Relaxed structures: CdHgSTe

In CdHgSTe, one Te atom in 7 was replaced by Cl, As or Se. All runs used one cell of 28 atoms, in which the atoms and the lattice relaxed.

Cl substituting for Te in CdHgSTe (R3m), 1 in 7, relaxed in PBEsol (GPAW):
{"group": "R3", "cell": {"a": 11.545, "c": 21.522}, "sites": [["Cd", "3a", 0, 0, 0.5793], ["Cd", "9b", 0.0459, 0.2372, 0.2491], ["Cd", "9b", 0.1488, 0.7252, 0.5799], ["Cl", "3a", 0, 0, 0.2111], ["Hg", "3a", 0, 0, 0.0398], ["Hg", "9b", 0.0413, 0.2346, 0.7299], ["Hg", "9b", 0.1428, 0.7175, 0.0637], ["S", "3a", 0, 0, 0.6962], ["S", "9b", 0.0488, 0.2351, 0.3646], ["S", "9b", 0.1441, 0.7177, 0.6971], ["Te", "9b", 0.0577, 0.2435, 0.8617], ["Te", "9b", 0.1428, 0.7186, 0.1953]]}

As substituting for Te in CdHgSTe (R3m), 1 in 7, relaxed in PBEsol (GPAW):
{"group": "R3", "cell": {"a": 11.433, "c": 21.512}, "sites": [["As", "3a", 0, 0, 0.7693], ["Cd", "3a", 0, 0, 0.1519], ["Cd", "9b", 0.0436, 0.2234, 0.8168], ["Cd", "9b", 0.1437, 0.7154, 0.152], ["Hg", "3a", 0, 0, 0.651], ["Hg", "9b", 0.0506, 0.2407, 0.3009], ["Hg", "9b", 0.14, 0.7113, 0.635], ["S", "3a", 0, 0, 0.2677], ["S", "9b", 0.0463, 0.2378, 0.9334], ["S", "9b", 0.1447, 0.7129, 0.2678], ["Te", "9b", 0.0489, 0.2405, 0.4318], ["Te", "9b", 0.1437, 0.7178, 0.7658]]}

Se substituting for Te in CdHgSTe (R3m), 1 in 7, relaxed in PBEsol (GPAW):
{"group": "R3", "cell": {"a": 11.508, "c": 21.323}, "sites": [["Cd", "3a", 0, 0, 0.1505], ["Cd", "9b", 0.044, 0.2251, 0.8155], ["Cd", "9b", 0.1466, 0.7183, 0.1521], ["Hg", "3a", 0, 0, 0.6386], ["Hg", "9b", 0.0444, 0.2374, 0.3018], ["Hg", "9b", 0.142, 0.7129, 0.6365], ["S", "3a", 0, 0, 0.2678], ["S", "9b", 0.0465, 0.2353, 0.9331], ["S", "9b", 0.1444, 0.7149, 0.2695], ["Se", "3a", 0, 0, 0.7656], ["Te", "9b", 0.0516, 0.2413, 0.4331], ["Te", "9b", 0.1421, 0.7168, 0.7675]]}
